Relaxed structures: YMn2Ga2C

One point defect at a time was put into YMn2Ga2C: C vacancy; Ga vacancy. The perfect cell has 24 atoms. Its lattice was held, and the atoms relaxed.

A neutral C vacancy in YMn2Ga2C (P4/mmm), 24-atom cell, spin-polarized, relaxed in r2SCAN:
{"group": "I4/mmm", "cell": {"a": 8.055, "c": 11.072}, "sites": [["C", "2a", 0, 0, 0], ["C", "4c", 0, 0.5, 0], ["Ga", "16m", 0.2456, 0.2456, 0.3599], ["Mn", "8i", 0, 0.2495, 0], ["Mn", "8j", 0, 0.2586, 0.5], ["Y", "4d", 0, 0.5, 0.25], ["Y", "4e", 0, 0, 0.2416]]}

A neutral C vacancy in YMn2Ga2C (P4/mmm), 24-atom cell, spin-polarized, relaxed in PBEsol:
{"group": "I4/mmm", "cell": {"a": 7.713, "c": 10.94}, "sites": [["C", "2b", 0, 0, 0.5], ["C", "4c", 0, 0.5, 0], ["Ga", "16m", 0.2438, 0.2438, 0.1375], ["Mn", "8i", 0, 0.2596, 0], ["Mn", "8j", 0, 0.2471, 0.5], ["Y", "4d", 0, 0.5, 0.25], ["Y", "4e", 0, 0, 0.2567]]}

A neutral Ga vacancy in YMn2Ga2C (P4/mmm), 24-atom cell, spin-polarized, relaxed in r2SCAN:
{"group": "I4mm", "cell": {"a": 8.055, "c": 11.072}, "sites": [["C", "8c", 0.248, 0.248, 0.0034], ["Ga", "2a", 0, 0, 0.3451], ["Ga", "2a", 0, 0, 0.6416], ["Ga", "2a", 0, 0, 0.8637], ["Ga", "4b", 0, 0.5, 0.1406], ["Ga", "4b", 0, 0.5, 0.3594], ["Mn", "8d", 0, 0.2477, 0.4998], ["Mn", "8d", 0, 0.25, 0.9989], ["Y", "8c", 0.2484, 0.2484, 0.7509]]}

A neutral Ga vacancy in YMn2Ga2C (P4/mmm), 24-atom cell, spin-polarized, relaxed in PBEsol:
{"group": "I4mm", "cell": {"a": 7.713, "c": 10.94}, "sites": [["C", "8c", 0.2482, 0.2482, 0.4947], ["Ga", "2a", 0, 0, 0.1467], ["Ga", "2a", 0, 0, 0.6352], ["Ga", "2a", 0, 0, 0.8605], ["Ga", "4b", 0, 0.5, 0.1386], ["Ga", "4b", 0, 0.5, 0.3622], ["Mn", "8d", 0, 0.2484, 0.0006], ["Mn", "8d", 0, 0.2527, 0.501], ["Y", "8c", 0.2473, 0.2473, 0.252]]}
